Relaxed structures: Ga4Al2N5P

One point defect at a time was put into Ga4Al2N5P: N vacancy (site 1 of 3); P-on-Al antisite (site 2 of 2). The perfect cell has 24 atoms. Its lattice was held, and the atoms relaxed.

Ga4Al2N5P (R3), relaxed in HSE06 (VASP):
{"group": "R3", "cell": {"a": 5.66, "c": 15.926}, "sites": [["Al", "3a", 0, 0, 0.0036], ["Al", "3a", 0, 0, 0.661], ["Ga", "3a", 0, 0, 0.3227], ["Ga", "9b", 0.007, 0.3791, 0.5033], ["N", "3a", 0, 0, 0.1259], ["N", "3a", 0, 0, 0.7844], ["N", "9b", 0.0156, 0.3454, 0.6269], ["P", "3a", 0, 0, 0.4619]]}

Ga4Al2N5P (R3), relaxed in PBEsol (VASP):
{"group": "R3", "cell": {"a": 5.661, "c": 15.939}, "sites": [["Al", "3a", 0, 0, 0.0037], ["Al", "3a", 0, 0, 0.6605], ["Ga", "3a", 0, 0, 0.3228], ["Ga", "9b", 0.0071, 0.3794, 0.5034], ["N", "3a", 0, 0, 0.1259], ["N", "3a", 0, 0, 0.7841], ["N", "9b", 0.0152, 0.3456, 0.6269], ["P", "3a", 0, 0, 0.4621]]}

A neutral N vacancy (site 1 of 3) in Ga4Al2N5P (R3), 24-atom cell, spin-polarized, relaxed in HSE06 (VASP):
23
Lattice="2.8301 4.9018 0 2.8301 -4.9018 0 0 -3.2679 -10.6171" pbc="T T T"
Al 2.838 -4.94 -10.567
Ga 2.856 -1.648 -10.49
N 1.842 -3.305 -9.982
N 4.792 -1.688 -9.968
N 1.889 0.041 -9.984
Ga 1.713 -3.05 -8.021
Ga 4.604 -1.754 -8.022
Ga 2.019 0.078 -8.032
N 2.787 -1.57 -7.356
P 2.767 -4.817 -7.177
N 2.763 1.685 -7.248
Al 2.797 -1.458 -5.45
Al 2.643 1.743 -5.318
Ga 2.791 -4.766 -4.912
N 4.528 -1.63 -4.673
N 1.979 0.017 -4.67
Ga 2.297 -3.425 -2.809
Ga 4.619 -1.538 -2.692
Ga 1.864 -0.313 -2.681
P 2.97 1.544 -2.122
N 2.92 -5.06 -1.903
N 2.88 -1.765 -1.907
Al 0.021 -0.037 -0.017

A neutral N vacancy (site 1 of 3) in Ga4Al2N5P (R3), 24-atom cell, spin-polarized, relaxed in PBEsol (VASP):
23
Lattice="2.8305 4.9026 0 2.8305 -4.9026 0 0 -3.2684 -10.6261" pbc="T T T"
Al 2.838 -4.938 -10.571
Ga 2.859 -1.645 -10.504
N 1.845 -3.301 -9.996
N 4.791 -1.688 -9.974
N 1.892 0.041 -9.993
Ga 1.716 -3.054 -8.035
Ga 4.606 -1.757 -8.025
Ga 2.023 0.075 -8.038
N 2.787 -1.575 -7.362
P 2.77 -4.819 -7.183
N 2.77 1.683 -7.247
Al 2.789 -1.481 -5.448
Al 2.655 1.736 -5.309
Ga 2.781 -4.757 -4.918
N 4.532 -1.624 -4.675
N 1.969 0.008 -4.67
Ga 2.297 -3.416 -2.824
Ga 4.619 -1.535 -2.697
Ga 1.862 -0.312 -2.686
P 2.972 1.546 -2.131
N 2.917 -5.054 -1.911
N 2.879 -1.764 -1.906
Al 0.02 -0.032 -0.017

A neutral N vacancy (site 1 of 3) in Ga4Al2N5P (R3), 24-atom cell, spin-polarized, relaxed in r2SCAN (VASP):
23
Lattice="2.8327 4.9064 0 2.8327 -4.9064 0 0 -3.2709 -10.6427" pbc="T T T"
Al 2.841 -4.945 -10.596
Ga 2.86 -1.65 -10.517
N 1.844 -3.313 -10.01
N 4.802 -1.689 -9.993
N 1.888 0.045 -10.01
Ga 2.015 0.079 -8.051
Ga 1.718 -3.058 -8.042
Ga 4.611 -1.749 -8.04
N 2.788 -1.57 -7.368
N 2.767 1.688 -7.26
P 2.769 -4.82 -7.191
Al 2.798 -1.462 -5.46
Al 2.645 1.744 -5.334
Ga 2.788 -4.761 -4.923
N 4.531 -1.635 -4.686
N 1.981 0.019 -4.684
Ga 2.293 -3.433 -2.824
Ga 4.628 -1.547 -2.701
Ga 1.869 -0.309 -2.689
P 2.975 1.544 -2.123
N 2.923 -5.064 -1.903
N 2.883 -1.769 -1.909
Al 0.022 -0.036 -0.015

A neutral P-on-Al antisite (site 2 of 2) in Ga4Al2N5P (R3), 24-atom cell, relaxed in HSE06 (VASP):
24
Lattice="2.8301 4.9018 0 2.8301 -4.9018 0 0 -3.2679 -10.6171" pbc="T T T"
Al 2.841 -4.902 -10.497
Ga 2.858 -1.619 -10.517
N 1.834 -3.262 -9.984
N 1.953 0.085 -9.958
N 4.779 -1.693 -9.943
Ga 1.868 -3.049 -8.05
Ga 4.703 -1.816 -7.982
Ga 2.222 0.045 -8.007
P 2.936 -4.869 -7.352
N 2.914 -1.607 -7.301
N 3.004 1.67 -7.09
Al 2.738 -1.593 -5.363
P 3.056 1.63 -5.266
Ga 2.735 -4.98 -5.145
N 1.864 -3.213 -4.808
N 4.342 -1.349 -4.565
N 1.611 -0.424 -4.542
Ga 2.065 -3.234 -2.671
Ga 4.469 -1.378 -2.685
Ga 1.69 -0.291 -2.68
P 2.736 1.634 -2.143
N 2.755 -4.875 -1.933
N 2.764 -1.658 -1.803
Al 2.839 -4.883 -0.035

A neutral P-on-Al antisite (site 2 of 2) in Ga4Al2N5P (R3), 24-atom cell, relaxed in PBEsol (VASP):
24
Lattice="2.8305 4.9026 0 2.8305 -4.9026 0 0 -3.2684 -10.6261" pbc="T T T"
Al 2.838 -4.905 -10.497
Ga 2.853 -1.623 -10.527
N 1.83 -3.262 -9.995
N 4.771 -1.697 -9.956
N 1.948 0.079 -9.971
Ga 1.841 -3.057 -8.053
Ga 4.693 -1.836 -7.99
Ga 2.214 0.043 -8.014
P 2.92 -4.88 -7.369
N 2.9 -1.618 -7.31
N 2.974 1.656 -7.09
Al 2.752 -1.603 -5.379
Ga 2.751 -4.956 -5.16
P 3.018 1.635 -5.21
N 1.889 -3.21 -4.777
N 4.374 -1.355 -4.578
N 1.653 -0.378 -4.567
Ga 2.078 -3.232 -2.686
Ga 4.477 -1.376 -2.687
Ga 1.701 -0.286 -2.683
P 2.746 1.638 -2.149
N 2.765 -4.877 -1.943
N 2.77 -1.654 -1.807
Al 2.836 -4.887 -0.037

A neutral P-on-Al antisite (site 2 of 2) in Ga4Al2N5P (R3), 24-atom cell, relaxed in r2SCAN (VASP):
24
Lattice="2.8327 4.9064 0 2.8327 -4.9064 0 0 -3.2709 -10.6427" pbc="T T T"
Al 2.841 -4.909 -10.526
Ga 2.859 -1.623 -10.547
N 1.836 -3.272 -10.015
N 4.785 -1.693 -9.971
N 1.947 0.085 -9.987
Ga 1.876 -3.064 -8.076
Ga 4.711 -1.818 -8.006
Ga 2.215 0.039 -8.031
P 2.938 -4.88 -7.362
N 2.916 -1.614 -7.312
N 3.005 1.663 -7.125
Al 2.742 -1.598 -5.376
P 3.056 1.631 -5.289
Ga 2.741 -4.977 -5.157
N 1.875 -3.213 -4.813
N 4.338 -1.333 -4.565
N 1.619 -0.421 -4.549
Ga 2.064 -3.235 -2.683
Ga 4.476 -1.38 -2.683
Ga 1.697 -0.281 -2.678
P 2.742 1.64 -2.144
N 2.759 -4.877 -1.929
N 2.765 -1.658 -1.802
Al 2.839 -4.888 -0.031
